Relaxed structures: Zr2TiSe6

In Zr2TiSe6, every Zr atom was replaced by Mo or Sn. Each began in the structure of Zr2TiSe6, and the atoms and the lattice relaxed within its symmetry.

Zr2TiSe6 (C2/m), relaxed in rVV10 (our DFT code):
{"group": "C2/m", "cell": {"a": 13.9, "b": 3.751, "c": 8.933, "beta": 105.61}, "sites": [["Se", "4i", 0.0215, 0, 0.2987], ["Se", "4i", 0.1346, 0.5, 0.0173], ["Se", "4i", 0.1893, 0.5, 0.6423], ["Ti", "2a", 0, 0, 0], ["Zr", "4i", 0.1658, 0.5, 0.328]]}

Zr2TiSe6 (C2/m), relaxed in r2SCAN+rVV10 (our DFT code):
{"group": "C2/m", "cell": {"a": 13.886, "b": 3.717, "c": 8.901, "beta": 106.15}, "sites": [["Se", "4i", 0.0231, 0, 0.2966], ["Se", "4i", 0.1327, 0.5, 0.0188], ["Se", "4i", 0.1908, 0.5, 0.6405], ["Ti", "2a", 0, 0, 0], ["Zr", "4i", 0.1659, 0.5, 0.3282]]}

Zr2TiSe6 (C2/m), relaxed in rev-vdW-DF2 (CP2K):
{"group": "C2/m", "cell": {"a": 13.919, "b": 3.711, "c": 8.903, "beta": 106.43}, "sites": [["Se", "4i", 0.0215, 0, 0.2985], ["Se", "4i", 0.1342, 0.5, 0.0175], ["Se", "4i", 0.1894, 0.5, 0.6422], ["Ti", "2a", 0, 0, 0], ["Zr", "4i", 0.1657, 0.5, 0.3282]]}

Mo2TiSe6 (C2/m), relaxed in r2SCAN+rVV10 (our DFT code):
{"group": "C2/m", "cell": {"a": 13.934, "b": 3.367, "c": 8.818, "beta": 112.21}, "sites": [["Mo", "4i", 0.188, 0.5, 0.3692], ["Se", "4i", 0.0365, 0, 0.3071], ["Se", "4i", 0.1415, 0.5, 0.0404], ["Se", "4i", 0.1827, 0.5, 0.6498], ["Ti", "2a", 0, 0, 0]]}

Mo2TiSe6 (C2/m), relaxed in rev-vdW-DF2 (CP2K):
{"group": "C2/m", "cell": {"a": 14.017, "b": 3.387, "c": 8.839, "beta": 112.36}, "sites": [["Mo", "4i", 0.1876, 0.5, 0.368], ["Se", "4i", 0.0351, 0, 0.3078], ["Se", "4i", 0.1418, 0.5, 0.0379], ["Se", "4i", 0.1816, 0.5, 0.6515], ["Ti", "2a", 0, 0, 0]]}

Sn2TiSe6 (C2/m), relaxed in rVV10 (our DFT code):
{"group": "C2/m", "cell": {"a": 13.527, "b": 3.83, "c": 9.131, "beta": 102.03}, "sites": [["Se", "4i", 0.0167, 0, 0.2914], ["Se", "4i", 0.135, 0.5, 0.015], ["Se", "4i", 0.1841, 0.5, 0.643], ["Sn", "4i", 0.167, 0.5, 0.3284], ["Ti", "2a", 0, 0, 0]]}

Sn2TiSe6 (C2/m), relaxed in rev-vdW-DF2 (CP2K):
{"group": "C2/m", "cell": {"a": 13.549, "b": 3.813, "c": 9.097, "beta": 102.39}, "sites": [["Se", "4i", 0.0164, 0, 0.2905], ["Se", "4i", 0.1343, 0.5, 0.0136], ["Se", "4i", 0.1844, 0.5, 0.6426], ["Sn", "4i", 0.1669, 0.5, 0.3272], ["Ti", "2a", 0, 0, 0]]}

Mo2TiSe6 (C2/m), held on the lattice of Zr2TiSe6, relaxed in rVV10 (our DFT code):
{"group": "C2/m", "cell": {"a": 13.9, "b": 3.751, "c": 8.933, "beta": 105.61}, "sites": [["Mo", "4i", 0.1937, 0.5, 0.3758], ["Se", "4i", 0.0459, 0, 0.3119], ["Se", "4i", 0.1365, 0.5, 0.0445], ["Se", "4i", 0.1829, 0.5, 0.6551], ["Ti", "2a", 0, 0, 0]]}

Mo2TiSe6 (C2/m), held on the lattice of Zr2TiSe6, relaxed in r2SCAN+rVV10 (our DFT code):
{"group": "C2/m", "cell": {"a": 13.887, "b": 3.717, "c": 8.901, "beta": 106.16}, "sites": [["Mo", "4i", 0.1938, 0.5, 0.3763], ["Se", "4i", 0.049, 0, 0.3117], ["Se", "4i", 0.1345, 0.5, 0.0478], ["Se", "4i", 0.1849, 0.5, 0.6527], ["Ti", "2a", 0, 0, 0]]}

Mo2TiSe6 (C2/m), held on the lattice of Zr2TiSe6, relaxed in rev-vdW-DF2 (CP2K):
{"group": "C2/m", "cell": {"a": 13.919, "b": 3.711, "c": 8.903, "beta": 106.43}, "sites": [["Mo", "4i", 0.1939, 0.5, 0.3755], ["Se", "4i", 0.0461, 0, 0.3114], ["Se", "4i", 0.1367, 0.5, 0.0455], ["Se", "4i", 0.1828, 0.5, 0.6547], ["Ti", "2a", 0, 0, 0]]}
